Tetragonal RbCdF2Cl from first principles

The starting structure is a calculated one, made by putting other elements into a structure from the Materials Project or the Crystallography Open Database and relaxing it with the learned potential PET-OMat.

Structure relaxed by PBEsol in the program GPAW. Relaxed separately: the machine-learned potential PET-MAD-S 1.6.

Computing times, on virtual CPUs of a shared Intel Xeon server
Method | k-points | One run
PBEsol (GPAW) | 6×6×4 | 40 s on 2 CPUs
r2SCAN (VASP) | 6×6×4 | not given
M11-L (VASP) | 6×6×4 | not given
B3PW91 (VASP) | 3×3×2 | not given
HSE06 (Quantum ESPRESSO) | 3×3×2 | not given
PET-MAD-S 1.6 | n/a | under 1 s on 1 CPU
One run is the wall time to compute the 5-atom cell from scratch, at fixed geometry with those k-points, plus any analysis of its bands, orbitals and charges, which differs between methods.

The crystal is tetragonal (P4mm). Its primitive cell in fractional coordinates:
a, b, c = 4.213, 4.213, 6.325 Å; α, β, γ = 90°, 90°, 90°
F 0.5 0 0.2858
F 0 0.5 0.2858
Cl 0.5 0.5 0.7826
Rb 0 0 0.9961
Cd 0.5 0.5 0.3957

Rb has 4 Cl at 3.27 and 4 F at 2.79 Å; Cd has 1 Cl at 2.45 and 4 F at 2.22 Å.

Formation energy (eV/atom): PBEsol gives −2.094, PET-MAD-S 1.6 gives −2.377
Bulk modulus (GPa): PBEsol gives 31
Shear modulus (GPa): PBEsol gives 9

Local-orbital LDA in the program SIESTA has no result, as it relaxes the crystal to another structure.

At 0 K, PBEsol finds no imaginary vibration at the zone centre, though PET-MAD-S 1.6 finds almost no stiffness against one strain.